Computed properties of Ge4SSe3 (Cc)

Ge4SSe3 was built from Sn4SSe3 (Pm; itself made from SnSe by substitution) by replacing Sn by Ge, then rearranging the S and Se atoms into a pattern of space group Cc.

Method
Structure relaxed by rev-vdW-DF2 in the program VASP. Also run on that structure: the hybrid HSE06@PBE (GPAW) and GLLB-SC (GPAW).

Computing times, on virtual CPUs of a shared server
Method | k-points | One run
rev-vdW-DF2 (VASP) | 4×4×4 | not given
GLLB-SC (GPAW) | 4×4×4 | 2.7 min on 4 CPUs
HSE06@PBE (GPAW) | 2×2×2 | 2.3 min on 2 CPUs
One run is the wall time to compute the 16-atom cell from scratch, at fixed geometry with those k-points, plus any analysis of its bands, orbitals and charges, which differs between methods.

The HSE06@PBE k-mesh misses a band edge, which was reached by a step of 0.36 eV along the rev-vdW-DF2 bands. The formation energy's elemental references include the S8 molecule.

Structure
The crystal is monoclinic (Cc). Its primitive cell in fractional coordinates:
a, b, c = 5.808, 5.805, 11.552 Å; α, β, γ = 77.27°, 77.26°, 97.04°
S 0.0692 0.0844 0.3487
S 0.1682 0.6835 0.1506
Se 0.5723 0.5698 0.3538
Se 0.0676 0.5794 0.8544
Se 0.5647 0.0789 0.8562
Se 0.1713 0.1854 0.6431
Se 0.6723 0.6841 0.6449
Se 0.6765 0.174 0.1455
Ge 0.1098 0.5024 0.3706
Ge 0.6271 0.0126 0.3775
Ge 0.2308 0.1233 0.1287
Ge 0.7549 0.6404 0.1218
Ge 0.1329 0.7477 0.6203
Ge 0.6318 0.2458 0.6223
Ge 0.0044 0.1184 0.877
Ge 0.5035 0.6184 0.879

Properties
Property | rev-vdW-DF2 | HSE06@PBE | GLLB-SC
Band gap (eV) | 0.71 | 1.18 | 1.37
Formation energy (eV/atom) | −0.286 | n/a | n/a
Volume per atom (Å³) | 22.78 | n/a | n/a
Harmonic-mean electron mass (m_e) | 0.247 | n/a | 0.262

In rev-vdW-DF2 the gap is indirect; the valence edge is mainly Se p; the conduction edge is mainly Ge p.